Relaxed structures: TiRuNiAl

In TiRuNiAl, every Al atom was replaced by Ga, Ir or Pt. Each began in the structure of TiRuNiAl, and the atoms and the lattice relaxed within its symmetry.

TiRuNiIr (P4mm), held on the lattice of TiRuNiAl, relaxed in PBEsol (VASP):
{"group": "P4mm", "cell": {"a": 3.037, "c": 5.692}, "sites": [["Ir", "1a", 0, 0, 0.521], ["Ni", "1b", 0.5, 0.5, 0.7657], ["Ru", "1b", 0.5, 0.5, 0.2386], ["Ti", "1a", 0, 0, 0.9746]]}
